Relaxed structures: MgTe

In MgTe, a fraction x of the Mg atoms was replaced by Zn. Every composition used one cell of 16 atoms with 8 of these sites, and the atoms and the lattice relaxed.

Mg3ZnTe4 (P63mc), relaxed in PBE:
{"group": "P6_3mc", "cell": {"a": 9.093, "c": 7.428}, "sites": [["Mg", "6c", 0.1682, 0.3364, 0.0003], ["Te", "2b", "1/3", "2/3", 0.8616], ["Te", "6c", 0.1716, 0.3432, 0.3803], ["Zn", "2b", "1/3", "2/3", 0.5001]]}

MgZn3Te4 (P63mc), relaxed in PBE:
{"group": "P6_3mc", "cell": {"a": 8.845, "c": 7.264}, "sites": [["Mg", "2b", "1/3", "2/3", 0.5027], ["Te", "2b", "1/3", "2/3", 0.8898], ["Te", "6c", 0.1621, 0.3242, 0.37], ["Zn", "6c", 0.1648, 0.3296, 0.0003]]}
